Relaxed structures: Pd3S2

Films of Pd3S2 were cut with (0001) or (10-11) faces. Each has the bulk's composition, and bare surfaces. The in-plane lattice was held at the bulk's, and all atoms relaxed.

Pd3S2 (R32), relaxed in PBEsol (GPAW):
{"group": "R32", "cell": {"a": 6.112, "c": 7.748}, "sites": [["Pd", "9d", 0, 0.7419, 0], ["S", "6c", 0, 0, 0.2432]]}

The (0001) surface of Pd3S2 (R32), 10.3 Å film, relaxed in r2SCAN (our DFT code):
20
Lattice="6.1726 0 0 -3.0863 5.3456 0 0 0 22.1618" pbc="T T F"
S 0 0 6.102
Pd 0.784 1.385 7.709
Pd -2.279 3.974 7.709
Pd 1.495 5.333 7.709
S 0 3.564 8.007
S 3.086 1.782 8.498
Pd -1.47 2.703 10.044
Pd 1.48 2.721 10.044
Pd -0.01 5.267 10.044
S 0 0 10.549
S 0 3.564 11.613
Pd 1.48 0.843 12.118
Pd 4.702 0.86 12.118
Pd 3.076 3.642 12.118
S 3.086 1.782 13.664
S 0 0 14.154
Pd 0.784 2.179 14.453
Pd -1.591 3.577 14.453
Pd 0.807 4.935 14.453
S 0 3.564 16.06

The (0001) surface of Pd3S2 (R32), 10.3 Å film, relaxed in PBEsol (GPAW):
20
Lattice="6.1119 0 0 -3.0559 5.293 0 0 0 22.1618" pbc="T T F"
S 0 0 6.155
Pd 0.778 1.364 7.781
Pd -2.263 3.937 7.781
Pd 1.486 5.284 7.781
S 0 3.529 8.078
S 3.056 1.764 8.488
Pd -1.442 2.66 10.055
Pd 1.473 2.715 10.055
Pd -0.032 5.212 10.055
S 0 0 10.499
S 0 3.529 11.663
Pd 1.473 0.814 12.107
Pd 4.67 0.869 12.107
Pd 3.024 3.61 12.107
S 3.056 1.764 13.674
S 0 0 14.083
Pd 0.778 2.164 14.381
Pd -1.57 3.538 14.381
Pd 0.793 4.884 14.381
S 0 3.529 16.007

The (10-11) surface of Pd3S2 (R32), 8.7 Å film, relaxed in PBEsol (GPAW):
10
Lattice="4.3729 0.0025 0 -0.1042 4.3717 0 0 0 19.6202" pbc="T T F"
Pd 0.028 1.247 6.603
S 0.851 3.434 6.564
Pd 3.037 3.363 7.594
S 3.101 1.174 8.652
Pd 0.98 0.057 8.811
Pd 4.086 1.296 10.809
S 0.778 3.441 10.968
Pd 2.968 3.43 12.027
Pd 0.926 0.371 13.017
S 3.092 1.247 13.056
